Relaxed structures: InAl2N3

Hydrostatic pressure was applied to InAl2N3. The atoms and the lattice relaxed at each pressure.

InAl2N3 (I-4m2), at 5 GPa, relaxed in r2SCAN (VASP):
{"group": "I-4m2", "cell": {"a": 3.201, "c": 13.658}, "sites": [["Al", "4e", 0, 0, 0.175], ["In", "2b", 0, 0, 0.5], ["N", "2c", 0, 0.5, 0.25], ["N", "4f", 0, 0.5, 0.6016]]}

InAl2N3 (I-4m2), at 5 GPa, relaxed in PBEsol (VASP):
{"group": "I-4m2", "cell": {"a": 3.206, "c": 13.61}, "sites": [["Al", "4e", 0, 0, 0.1748], ["In", "2b", 0, 0, 0.5], ["N", "2c", 0, 0.5, 0.25], ["N", "4f", 0, 0.5, 0.6012]]}

InAl2N3 (I-4m2), at 10 GPa, relaxed in r2SCAN (VASP):
{"group": "I-4m2", "cell": {"a": 3.177, "c": 13.546}, "sites": [["Al", "4e", 0, 0, 0.1751], ["In", "2b", 0, 0, 0.5], ["N", "2c", 0, 0.5, 0.25], ["N", "4f", 0, 0.5, 0.6018]]}

InAl2N3 (I-4m2), at 10 GPa, relaxed in PBEsol (VASP):
{"group": "I-4m2", "cell": {"a": 3.182, "c": 13.487}, "sites": [["Al", "4e", 0, 0, 0.1749], ["In", "2b", 0, 0, 0.5], ["N", "2c", 0, 0.5, 0.25], ["N", "4f", 0, 0.5, 0.6014]]}

InAl2N3 (I-4m2), at 20 GPa, relaxed in r2SCAN (VASP):
{"group": "I-4m2", "cell": {"a": 3.136, "c": 13.345}, "sites": [["Al", "4e", 0, 0, 0.1753], ["In", "2b", 0, 0, 0.5], ["N", "2c", 0, 0.5, 0.25], ["N", "4f", 0, 0.5, 0.6021]]}

InAl2N3 (I-4m2), at 20 GPa, relaxed in PBEsol (VASP):
{"group": "I-4m2", "cell": {"a": 3.142, "c": 13.264}, "sites": [["Al", "4e", 0, 0, 0.1751], ["In", "2b", 0, 0, 0.5], ["N", "2c", 0, 0.5, 0.25], ["N", "4f", 0, 0.5, 0.6017]]}
